Relaxed structures: Rh6Al2B

In Rh6Al2B, every Rh atom was replaced by Cu, Ir or Pt. Each began in the structure of Rh6Al2B, and the atoms and the lattice relaxed within its symmetry.

Cu6Al2B (Fm-3m), relaxed in PBEsol:
{"group": "Fm-3m", "cell": {"a": 7.51}, "sites": [["Al", "8c", 0.25, 0.25, 0.25], ["B", "4a", 0, 0, 0], ["Cu", "24e", 0, 0, 0.2612]]}

Pt6Al2B (Fm-3m), unstable to distortion according to a learned potential, relaxed in PBEsol:
{"group": "Fm-3m", "cell": {"a": 8.002}, "sites": [["Al", "8c", 0.25, 0.25, 0.25], ["B", "4a", 0, 0, 0], ["Pt", "24e", 0, 0, 0.2566]]}

Pt6Al2B (Fm-3m), held on the lattice of Rh6Al2B, relaxed in r2SCAN:
{"group": "Fm-3m", "cell": {"a": 7.805}, "sites": [["Al", "8c", 0.25, 0.25, 0.25], ["B", "4a", 0, 0, 0], ["Pt", "24e", 0, 0, 0.2568]]}

Pt6Al2B (Fm-3m), held on the lattice of Rh6Al2B, relaxed in PBEsol:
{"group": "Fm-3m", "cell": {"a": 7.775}, "sites": [["Al", "8c", 0.25, 0.25, 0.25], ["B", "4a", 0, 0, 0], ["Pt", "24e", 0, 0, 0.2571]]}
